Relaxed structures from a DFT study of interstitial Co in ZrO2 (P42/nmc)

They can include metastable forms and reference structures, such as a clean host or a free molecule. Learned potentials proposed many of the starting structures, and made any amorphous part.

A periodic cell (CoO40Zr20, charge -1), relaxed in DD-RSH-CAM:
61
Lattice="3.6008 7.2017 -5.2272 3.6008 7.2017 5.2272 7.2017 -3.6008 -5.2272" pbc="T T T"
O 9.816 2.724 -8.083
O 8.098 4.514 -7.559
Zr 6.31 4.499 -6.567
Zr 9.883 4.403 -6.524
O 6.424 6.281 -5.651
O 9.948 2.622 -5.483
O 6.226 2.688 -5.528
O 9.93 6.18 -5.457
O 13.407 9.855 -5.477
O 8.153 4.394 -4.952
O 4.428 4.484 -4.956
O 8.078 0.883 -4.924
O 11.644 8.029 -4.904
O 8.305 8.032 -4.837
Co 6.289 7.91 -4.39
Zr 4.528 2.637 -3.986
Zr 8.117 -0.968 -3.893
Zr 8.099 2.62 -3.875
Zr 8.192 6.137 -3.922
Zr 4.343 6.178 -3.856
Zr 11.701 6.21 -3.922
Zr 8.031 9.854 -3.859
Zr 11.629 9.856 -3.932
O 6.284 2.951 -2.986
O 6.297 6.337 -3.03
O 9.89 2.705 -2.876
O 2.714 2.828 -2.911
O 9.906 6.374 -2.87
O 9.886 9.929 -2.903
O 6.257 10.264 -2.851
O 6.303 -0.932 -2.827
O 4.656 1.002 -2.399
O 8.011 1.053 -2.269
O 4.456 4.619 -2.293
O 8.125 4.582 -2.311
O 4.476 8.105 -2.273
O 11.681 8.133 -2.292
O 8.126 11.814 -2.307
O 8.076 8.23 -2.247
Zr 2.735 0.897 -1.725
Zr 2.656 4.416 -1.278
Zr 6.277 4.436 -1.333
Zr 6.276 8.038 -1.295
Zr 9.883 8.082 -1.303
Zr 6.292 11.668 -1.298
Zr 6.315 0.79 -1.192
Zr 9.891 4.45 -1.246
O 6.274 6.252 -0.378
O 2.676 2.633 -0.294
O 6.369 2.674 -0.326
O 9.873 6.281 -0.261
O 6.27 9.852 -0.278
O 4.524 4.43 0.281
O 8.103 4.473 0.289
O 4.502 8.03 0.294
O 8.102 8.045 0.281
O 0.692 0.8 0.364
Zr 4.473 6.204 1.267
Zr 8.188 6.241 1.29
O 6.335 6.285 2.204
O 4.412 8.146 2.855

A periodic cell (CoO40Zr20, charge +7, atomic moments summing to 1.9 μB), relaxed in r2SCAN:
61
Lattice="3.6008 7.2017 -5.2272 3.6008 7.2017 5.2272 7.2017 -3.6008 -5.2272" pbc="T T T"
O 9.888 2.803 -8
Zr 10.192 4.403 -6.536
Zr 6.002 4.542 -6.503
O 8.101 4.517 -6.491
O 6.239 2.702 -5.603
O 6.213 6.418 -5.62
O 9.948 2.607 -5.351
O 9.934 6.194 -5.374
O 13.436 9.974 -5.428
O 8.021 0.843 -5.099
O 4.423 4.574 -5.08
O 11.632 7.994 -5.135
O 8.272 8.223 -5.105
O 8.008 4.517 -5.035
Zr 8.034 2.585 -3.969
Zr 4.393 2.8 -4.002
Zr 11.75 6.175 -4.015
Zr 4.511 6.436 -4.048
Zr 11.848 9.64 -3.974
Zr 8.046 -0.898 -3.911
Zr 8.275 6.401 -3.908
Zr 7.931 9.886 -3.857
O 9.955 10.366 -3.14
O 6.228 2.741 -2.959
O 6.356 6.375 -2.986
O 2.629 2.74 -2.789
O 9.787 2.73 -2.778
O 10.028 6.297 -2.769
O 6.228 9.841 -2.761
O 6.306 -0.936 -2.704
O 8.184 4.587 -2.608
O 4.448 0.893 -2.461
O 8.035 0.928 -2.499
O 4.39 4.582 -2.531
O 4.578 8.071 -2.539
O 8.217 8.201 -2.512
O 11.634 8.225 -2.471
O 7.895 11.705 -2.477
Zr 6.292 4.549 -1.842
Zr 9.998 4.507 -1.441
Zr 2.6 4.555 -1.43
Zr 6.383 8.143 -1.386
Zr 6.295 0.758 -1.326
Zr 6.176 11.736 -1.326
Zr 2.738 1.087 -1.231
Zr 9.909 8.015 -1.238
O 6.859 3.11 -0.374
O 6.821 5.978 -0.362
O 9.765 6.258 -0.157
O 6.27 9.912 -0.219
O 2.824 2.857 -0.132
O 0.903 1.04 0.076
O 4.668 7.949 0.084
O 8.045 8.207 0.096
O 4.865 4.513 0.246
Co 6.566 4.524 0.838
O 8.281 4.528 1.122
Zr 8.222 6.618 1.307
Zr 4.287 6.294 1.382
O 6.346 5.866 2.094
O 4.591 7.949 2.713

A periodic cell (CoO40Zr20, charge +6, atomic moments summing to 1 μB), relaxed in r2SCAN:
61
Lattice="3.6008 7.2017 -5.2272 3.6008 7.2017 5.2272 7.2017 -3.6008 -5.2272" pbc="T T T"
O 9.901 2.761 -7.986
Zr 10.174 4.405 -6.52
Zr 5.991 4.537 -6.505
O 8.087 4.499 -6.482
O 6.232 2.696 -5.568
O 6.224 6.402 -5.58
O 9.92 2.612 -5.354
O 9.918 6.191 -5.374
O 13.422 9.955 -5.421
O 8.012 0.835 -5.084
O 4.422 4.562 -5.068
O 11.613 7.991 -5.116
O 8.267 8.217 -5.093
O 8.003 4.508 -5.001
Zr 8.021 2.578 -3.959
Zr 4.386 2.771 -3.994
Zr 11.727 6.174 -4.016
Zr 4.496 6.421 -4.019
Zr 8.046 -0.91 -3.905
Zr 8.247 6.405 -3.908
Zr 11.82 9.663 -3.949
Zr 7.926 9.892 -3.875
O 9.916 10.346 -3.115
O 6.218 2.686 -2.93
O 6.336 6.379 -2.948
O 2.615 2.733 -2.799
O 9.783 2.738 -2.779
O 10.001 6.287 -2.772
O 6.227 9.805 -2.771
O 6.305 -0.892 -2.7
O 8.152 4.573 -2.59
O 8.054 0.917 -2.491
O 4.391 4.541 -2.533
O 4.549 8.076 -2.529
O 8.207 8.182 -2.502
O 7.873 11.7 -2.454
O 4.418 0.882 -2.447
O 11.622 8.215 -2.447
Zr 6.27 4.521 -1.787
Zr 2.601 4.544 -1.42
Zr 9.984 4.499 -1.437
Zr 6.38 8.118 -1.387
Zr 6.289 0.788 -1.331
Zr 6.161 11.732 -1.307
Zr 2.709 1.056 -1.241
Zr 9.891 8.01 -1.227
O 6.837 3.086 -0.356
O 6.79 5.959 -0.339
O 9.755 6.251 -0.159
O 6.253 9.91 -0.22
O 2.776 2.815 -0.146
O 0.873 1.008 0.094
O 4.649 7.942 0.095
O 8.025 8.19 0.098
O 4.786 4.495 0.239
Co 6.538 4.519 0.862
O 8.283 4.522 1.234
Zr 8.191 6.583 1.326
Zr 4.292 6.268 1.378
O 6.312 5.897 2.137
O 4.571 7.954 2.733

A periodic cell (CoO40Zr20, charge +4, atomic moments summing to 1 μB), relaxed in r2SCAN:
61
Lattice="3.6008 7.2017 -5.2272 3.6008 7.2017 5.2272 7.2017 -3.6008 -5.2272" pbc="T T T"
O 9.965 2.663 -7.992
O 8.213 4.535 -7.491
Zr 6.302 4.499 -6.523
Zr 9.93 4.485 -6.476
O 6.284 2.645 -5.633
O 6.319 6.352 -5.633
O 9.914 2.661 -5.372
O 9.912 6.295 -5.384
O 13.489 9.937 -5.371
O 8.062 0.837 -4.991
O 8.18 8.146 -4.971
O 11.636 8.109 -4.969
O 4.545 4.517 -4.945
O 8.054 4.479 -4.943
Zr 8.095 2.64 -3.962
Zr 4.371 2.716 -3.951
Zr 4.505 6.356 -3.962
Zr 8.231 6.279 -3.948
Zr 11.702 6.297 -3.944
Zr 11.875 9.819 -3.851
Zr 8.101 -0.902 -3.833
Zr 4.684 -0.806 -3.777
Zr 7.919 9.803 -3.779
O 9.909 10.341 -3.188
O 6.254 2.666 -3.003
O 6.345 6.332 -3.002
O 9.837 2.736 -2.764
O 6.385 -0.812 -2.685
O 2.604 2.725 -2.741
O 9.999 6.276 -2.74
O 6.217 9.81 -2.687
O 4.44 0.834 -2.351
O 8.107 0.962 -2.352
O 4.397 4.447 -2.423
O 8.205 4.554 -2.421
O 4.495 8.037 -2.353
O 8.162 8.165 -2.351
O 11.613 8.27 -2.35
O 7.991 11.668 -2.265
Zr 6.302 4.498 -1.811
Zr 6.317 0.939 -1.262
Zr 2.611 4.524 -1.326
Zr 9.991 4.473 -1.327
Zr 6.286 8.058 -1.261
Zr 6.273 11.714 -1.251
Zr 2.732 1.034 -1.175
Zr 9.87 7.963 -1.173
O 6.36 2.956 -0.413
O 6.242 6.041 -0.413
O 6.291 9.905 -0.158
O 2.755 2.777 -0.081
O 9.847 6.22 -0.08
O 0.936 0.958 0.236
O 4.564 8.089 0.257
O 8.022 8.051 0.256
O 4.526 4.475 0.444
O 8.075 4.523 0.446
Co 6.301 4.499 0.76
Zr 4.325 6.379 1.377
O 6.293 5.859 2.04
O 4.59 7.93 2.876
